Relaxed structures: NbWV2O8

A uniaxial stress strained NbWV2O8 along [100]. Positive strain is tensile. Indices refer to the conventional cell of the ordered crystal (P2/m). The atoms and the rest of the lattice relaxed, so that the only stress is the imposed one.

NbWV2O8 (P2/m), -1% uniaxial strain along [100], spin-polarized, relaxed in PBE (VASP):
{"group": "P2/m", "cell": {"a": 4.7, "b": 2.942, "c": 9.549, "beta": 91.27}, "sites": [["Nb", "1c", 0, 0, 0.5], ["O", "2m", 0.2875, 0, 0.1477], ["O", "2m", 0.3033, 0, 0.6522], ["O", "2n", 0.2025, 0.5, 0.399], ["O", "2n", 0.2116, 0.5, 0.8996], ["V", "2n", 0.4992, 0.5, 0.7496], ["W", "1a", 0, 0, 0]]}

NbWV2O8 (P2/m), +1% uniaxial strain along [100], spin-polarized, relaxed in PBE (VASP):
{"group": "P2/m", "cell": {"a": 4.795, "b": 2.931, "c": 9.436, "beta": 91.34}, "sites": [["Nb", "1c", 0, 0, 0.5], ["O", "2m", 0.2911, 0, 0.1455], ["O", "2m", 0.308, 0, 0.6496], ["O", "2n", 0.1971, 0.5, 0.3961], ["O", "2n", 0.2058, 0.5, 0.8966], ["V", "2n", 0.4995, 0.5, 0.7495], ["W", "1a", 0, 0, 0]]}

NbWV2O8 (P2/m), +2% uniaxial strain along [100], spin-polarized, relaxed in PBE (VASP):
{"group": "P2/m", "cell": {"a": 4.842, "b": 2.927, "c": 9.379, "beta": 91.38}, "sites": [["Nb", "1c", 0, 0, 0.5], ["O", "2m", 0.2927, 0, 0.1444], ["O", "2m", 0.31, 0, 0.6484], ["O", "2n", 0.1947, 0.5, 0.3948], ["O", "2n", 0.203, 0.5, 0.8952], ["V", "2n", 0.4996, 0.5, 0.7494], ["W", "1a", 0, 0, 0]]}

NbWV2O8 (P2/m), +2% uniaxial strain along [100], other dimensions held, spin-polarized, relaxed in PBE (VASP):
{"group": "P2/m", "cell": {"a": 4.842, "b": 2.936, "c": 9.493, "beta": 91.33}, "sites": [["Nb", "1c", 0, 0, 0.5], ["O", "2m", 0.29, 0, 0.1449], ["O", "2m", 0.308, 0, 0.6497], ["O", "2n", 0.1957, 0.5, 0.3967], ["O", "2n", 0.2044, 0.5, 0.897], ["V", "2n", 0.4992, 0.5, 0.7497], ["W", "1a", 0, 0, 0]]}
